Relaxed structures: In3AlNP3

In In3AlNP3, every P atom was replaced by As or Sb. Each began in the structure of In3AlNP3, and the atoms and the lattice relaxed within its symmetry.

In3AlNP3 (Cm), relaxed in PBEsol:
{"group": "Cm", "cell": {"a": 13.117, "b": 3.842, "c": 6.783, "beta": 101.21}, "sites": [["Al", "2a", 0.2365, 0.5, 0.2093], ["In", "2a", 0.0281, 0, 0.0207], ["In", "2a", 0.2467, 0, 0.7852], ["In", "2a", 0.4913, 0, 0.4936], ["N", "2a", 0.1985, 0, 0.0888], ["P", "2a", 0.1871, 0.5, 0.542], ["P", "2a", 0.4185, 0.5, 0.2848], ["P", "2a", 0.4434, 0, 0.8256]]}

In3AlNP3 (Cm), relaxed in HSE06:
{"group": "Cm", "cell": {"a": 13.145, "b": 3.855, "c": 6.8, "beta": 101.13}, "sites": [["Al", "2a", 0.2373, 0.5, 0.2114], ["In", "2a", 0.0277, 0, 0.02], ["In", "2a", 0.247, 0, 0.7847], ["In", "2a", 0.491, 0, 0.4933], ["N", "2a", 0.1977, 0, 0.0869], ["P", "2a", 0.1868, 0.5, 0.5426], ["P", "2a", 0.4189, 0.5, 0.2856], ["P", "2a", 0.4437, 0, 0.8256]]}

In3AlNAs3 (Cm), relaxed in PBEsol:
{"group": "Cm", "cell": {"a": 13.499, "b": 3.912, "c": 7.008, "beta": 101.2}, "sites": [["Al", "2a", 0.234, 0.5, 0.1998], ["As", "2a", 0.1879, 0.5, 0.5417], ["As", "2a", 0.418, 0.5, 0.2802], ["As", "2a", 0.4426, 0, 0.8273], ["In", "2a", 0.0329, 0, 0.0238], ["In", "2a", 0.2446, 0, 0.7934], ["In", "2a", 0.4914, 0, 0.496], ["N", "2a", 0.1985, 0, 0.0879]]}

In3AlNAs3 (Cm), relaxed in r2SCAN:
{"group": "Cm", "cell": {"a": 13.526, "b": 3.944, "c": 7.016, "beta": 101.22}, "sites": [["Al", "2a", 0.2353, 0.5, 0.204], ["As", "2a", 0.1871, 0.5, 0.5424], ["As", "2a", 0.4182, 0.5, 0.281], ["As", "2a", 0.4434, 0, 0.8271], ["In", "2a", 0.0322, 0, 0.0219], ["In", "2a", 0.2452, 0, 0.7921], ["In", "2a", 0.4904, 0, 0.4942], ["N", "2a", 0.1981, 0, 0.0873]]}

In3AlNAs3 (Cm), relaxed in HSE06:
{"group": "Cm", "cell": {"a": 13.515, "b": 3.95, "c": 6.999, "beta": 101.33}, "sites": [["Al", "2a", 0.2354, 0.5, 0.204], ["As", "2a", 0.187, 0.5, 0.5433], ["As", "2a", 0.4186, 0.5, 0.281], ["As", "2a", 0.4435, 0, 0.8277], ["In", "2a", 0.0323, 0, 0.0214], ["In", "2a", 0.2454, 0, 0.7925], ["In", "2a", 0.4901, 0, 0.4941], ["N", "2a", 0.1976, 0, 0.0859]]}

In3AlNSb3 (Cm), unstable to distortion according to a learned potential, relaxed in r2SCAN:
{"group": "Cm", "cell": {"a": 14.27, "b": 3.139, "c": 9.257, "beta": 102.59}, "sites": [["Al", "2a", 0.276, 0, 0.8265], ["In", "2a", 0.2927, 0.5, 0.1558], ["In", "2a", 0.4445, 0, 0.4205], ["In", "2a", 0.4793, 0.5, 0.9543], ["N", "2a", 0.3218, 0.5, 0.9222], ["Sb", "2a", 0.0793, 0, 0.719], ["Sb", "2a", 0.0868, 0.5, 0.2195], ["Sb", "2a", 0.2697, 0, 0.5323]]}

In3AlNSb3 (Cm), unstable to distortion according to a learned potential, relaxed in HSE06:
{"group": "Cm", "cell": {"a": 14.33, "b": 3.109, "c": 9.258, "beta": 103.0}, "sites": [["Al", "2a", 0.2764, 0, 0.8235], ["In", "2a", 0.2925, 0.5, 0.1528], ["In", "2a", 0.4435, 0, 0.42], ["In", "2a", 0.479, 0.5, 0.9566], ["N", "2a", 0.3231, 0.5, 0.9209], ["Sb", "2a", 0.0789, 0, 0.723], ["Sb", "2a", 0.0878, 0.5, 0.2245], ["Sb", "2a", 0.2687, 0, 0.5287]]}

In3AlNAs3 (Cm), held on the lattice of In3AlNP3, relaxed in PBEsol:
{"group": "Cm", "cell": {"a": 13.119, "b": 3.84, "c": 6.785, "beta": 101.2}, "sites": [["Al", "2a", 0.2318, 0.5, 0.1954], ["As", "2a", 0.1899, 0.5, 0.5387], ["As", "2a", 0.4156, 0.5, 0.2807], ["As", "2a", 0.4426, 0, 0.8293], ["In", "2a", 0.0335, 0, 0.0276], ["In", "2a", 0.2442, 0, 0.7921], ["In", "2a", 0.4922, 0, 0.4954], ["N", "2a", 0.2003, 0, 0.0909]]}

In3AlNAs3 (Cm), held on the lattice of In3AlNP3, relaxed in r2SCAN:
{"group": "Cm", "cell": {"a": 13.162, "b": 3.857, "c": 6.815, "beta": 101.09}, "sites": [["Al", "2a", 0.2334, 0.5, 0.201], ["As", "2a", 0.1886, 0.5, 0.5403], ["As", "2a", 0.4162, 0.5, 0.2801], ["As", "2a", 0.4432, 0, 0.8277], ["In", "2a", 0.0328, 0, 0.0245], ["In", "2a", 0.245, 0, 0.7922], ["In", "2a", 0.4911, 0, 0.4932], ["N", "2a", 0.1998, 0, 0.0909]]}

In3AlNAs3 (Cm), held on the lattice of In3AlNP3, relaxed in HSE06:
{"group": "Cm", "cell": {"a": 13.145, "b": 3.855, "c": 6.8, "beta": 101.13}, "sites": [["Al", "2a", 0.2333, 0.5, 0.2009], ["As", "2a", 0.1885, 0.5, 0.5411], ["As", "2a", 0.4164, 0.5, 0.2798], ["As", "2a", 0.4434, 0, 0.8283], ["In", "2a", 0.033, 0, 0.0244], ["In", "2a", 0.2453, 0, 0.7927], ["In", "2a", 0.4908, 0, 0.4931], ["N", "2a", 0.1994, 0, 0.0898]]}
